Trigonal LaNdH6 from first principles

The starting structure is that of LaH3 (Fm-3m), with half of the La replaced by Nd in one ordered arrangement.

Structure relaxed by LDA in the program VASP. Also run on that structure: all-electron PBEsol (FLEUR). Relaxed separately: the machine-learned potential PET-OMat-S.

Computing times, on virtual CPUs of a shared server
Method | k-points | One run
LDA (VASP) | 12×12×12 | not given
PBEsol (FLEUR) | 12×12×12 | 10 min on 2 CPUs
PET-OMat-S | n/a | under 1 s on 1 CPU
One run is the wall time to compute the 8-atom cell from scratch, at fixed geometry with those k-points, plus any analysis of its bands, orbitals and charges, which differs between methods.

The density of states is a broadened average over interpolated bands, and can be 20% or more from the value at the Fermi level itself. LDA: Without U the 4f levels lie too near the Fermi level. PBEsol: The open 4f shell is treated as ordinary bands, which puts it at or too near the Fermi level, so gaps aren't realistic. Bulk LaNdH6 was computed with parallel spins. At its relaxed geometry under LDA, one antiparallel start ends within 15 meV per magnetic atom, so the true order is left open. The k-mesh alone can make changes of about 3% in the density of states, so its trend here is hardly resolved.

The crystal is trigonal (R-3m). Its primitive cell in extended XYZ format, in Å:
8
Lattice="-3.7891 0 0 -1.8945 3.2814 0 0 2.1876 -6.1911" pbc="T T T"
H -1.895 3.281 -4.626
H -3.789 2.188 -3.827
H -3.789 4.375 -5.368
H -3.789 2.188 -1.566
H -1.895 1.094 -0.823
H -1.895 3.281 -2.364
La 0 0 0
Nd -1.895 1.094 -3.096

At 0 K, PET-OMat-S finds it unstable, with imaginary vibration in a supercell of 64 atoms (down to 90i cm⁻¹).

Formation energy (eV/atom): LDA gives −0.724, PET-OMat-S gives −0.579
Spin moment per atom (μB): LDA gives 0.39, PBEsol gives 0.39
Volume per atom (Å³): LDA gives 9.62, PET-OMat-S gives 10.39
Bulk modulus (GPa): PET-OMat-S gives 79
Density of states at E_F (states/eV per atom): LDA gives 0.77, PBEsol gives 0.21

It has no band gap in LDA, and the states at the Fermi level are mainly Nd f.